Relaxed structures: GaAlNP

One point defect at a time was put into GaAlNP: N vacancy; P-on-N antisite; Ga vacancy. The perfect cell has 36 atoms. Its lattice was held, and the atoms relaxed.

A neutral N vacancy in GaAlNP (P3m1), 36-atom cell, relaxed in r2SCAN (VASP):
{"group": "R3m", "cell": {"a": 10.542, "c": 17.397}, "sites": [["Al", "3a", 0, 0, 0.1513], ["Al", "3a", 0, 0, 0.4552], ["Al", "3a", 0, 0, 0.7933], ["Al", "18c", 0.0025, 0.3341, 0.4585], ["Ga", "9b", 0.2106, 0.4213, 0.9312], ["Ga", "9b", 0.2191, 0.1096, 0.5994], ["Ga", "9b", 0.2197, 0.1098, 0.9378], ["N", "3a", 0, 0, 0.5638], ["N", "3a", 0, 0, 0.9015], ["N", "18c", 0.0087, 0.3349, 0.567], ["P", "9b", 0.2127, 0.1063, 0.0752], ["P", "9b", 0.2201, 0.1101, 0.733], ["P", "9b", 0.2213, 0.4427, 0.0657]]}

A neutral N vacancy in GaAlNP (P3m1), 36-atom cell, relaxed in PBEsol (Quantum ESPRESSO):
{"group": "R3m", "cell": {"a": 10.496, "c": 17.446}, "sites": [["Al", "3a", 0, 0, 0.1585], ["Al", "3a", 0, 0, 0.4557], ["Al", "3a", 0, 0, 0.7942], ["Al", "18c", 0.0019, 0.3339, 0.4592], ["Ga", "9b", 0.2133, 0.4267, 0.9292], ["Ga", "9b", 0.2193, 0.1097, 0.5984], ["Ga", "9b", 0.2204, 0.1102, 0.9376], ["N", "3a", 0, 0, 0.5643], ["N", "3a", 0, 0, 0.9021], ["N", "18c", 0.0086, 0.3339, 0.5676], ["P", "9b", 0.2085, 0.1043, 0.0749], ["P", "9b", 0.2198, 0.1099, 0.7321], ["P", "9b", 0.2212, 0.4424, 0.0642]]}

A neutral P-on-N antisite in GaAlNP (P3m1), 36-atom cell, relaxed in r2SCAN (VASP):
{"group": "R3m", "cell": {"a": 10.542, "c": 17.397}, "sites": [["Al", "3a", 0, 0, 0.1074], ["Al", "3a", 0, 0, 0.459], ["Al", "3a", 0, 0, 0.7917], ["Al", "18c", 0.0002, 0.3357, 0.4609], ["Ga", "9b", 0.2087, 0.4175, 0.94], ["Ga", "9b", 0.2216, 0.4433, 0.5992], ["Ga", "9b", 0.2219, 0.1109, 0.6014], ["N", "3a", 0, 0, 0.5674], ["N", "3a", 0, 0, 0.9], ["N", "18c", 0.0066, 0.3372, 0.5683], ["P", "3a", 0, 0, 0.2382], ["P", "9b", 0.2186, 0.4371, 0.7313], ["P", "9b", 0.2202, 0.4404, 0.0732], ["P", "9b", 0.2215, 0.443, 0.402]]}

A neutral P-on-N antisite in GaAlNP (P3m1), 36-atom cell, relaxed in PBEsol (Quantum ESPRESSO):
{"group": "R3m", "cell": {"a": 10.496, "c": 17.446}, "sites": [["Al", "3a", 0, 0, 0.1075], ["Al", "3a", 0, 0, 0.4594], ["Al", "3a", 0, 0, 0.7918], ["Al", "18c", 0.0025, 0.3335, 0.7945], ["Ga", "9b", 0.2085, 0.4169, 0.9399], ["Ga", "9b", 0.2218, 0.4435, 0.5989], ["Ga", "9b", 0.222, 0.111, 0.6013], ["N", "3a", 0, 0, 0.568], ["N", "3a", 0, 0, 0.9004], ["N", "18c", 0.0063, 0.3368, 0.5689], ["P", "3a", 0, 0, 0.2383], ["P", "9b", 0.2183, 0.4366, 0.7305], ["P", "9b", 0.2203, 0.4405, 0.0726], ["P", "9b", 0.2213, 0.4427, 0.4016]]}

A neutral Ga vacancy in GaAlNP (P3m1), 36-atom cell, relaxed in r2SCAN (VASP):
{"group": "R3m", "cell": {"a": 10.542, "c": 17.397}, "sites": [["Al", "9b", 0.1047, 0.2093, 0.35], ["Al", "9b", 0.1052, 0.5526, 0.6862], ["Al", "9b", 0.1111, 0.2222, 0.6862], ["Ga", "3a", 0, 0, 0.4883], ["Ga", "3a", 0, 0, 0.8254], ["Ga", "18c", 0.0094, 0.3409, 0.1557], ["N", "9b", 0.0612, 0.5306, 0.7861], ["N", "9b", 0.1104, 0.2207, 0.7926], ["N", "9b", 0.1106, 0.2211, 0.457], ["P", "3a", 0, 0, 0.2757], ["P", "3a", 0, 0, 0.6238], ["P", "3a", 0, 0, 0.9619], ["P", "18c", 0.0025, 0.3342, 0.2899]]}

A neutral Ga vacancy in GaAlNP (P3m1), 36-atom cell, relaxed in PBEsol (Quantum ESPRESSO):
{"group": "R3m", "cell": {"a": 10.496, "c": 17.446}, "sites": [["Al", "9b", 0.1037, 0.2074, 0.3506], ["Al", "9b", 0.1056, 0.5528, 0.6862], ["Al", "9b", 0.1104, 0.5552, 0.3532], ["Ga", "3a", 0, 0, 0.4888], ["Ga", "3a", 0, 0, 0.8249], ["Ga", "18c", 0.0087, 0.3403, 0.1555], ["N", "9b", 0.0628, 0.5314, 0.7865], ["N", "9b", 0.1105, 0.2211, 0.4578], ["N", "9b", 0.1107, 0.2213, 0.7932], ["P", "3a", 0, 0, 0.2734], ["P", "3a", 0, 0, 0.6238], ["P", "3a", 0, 0, 0.9605], ["P", "18c", 0.003, 0.3337, 0.2894]]}
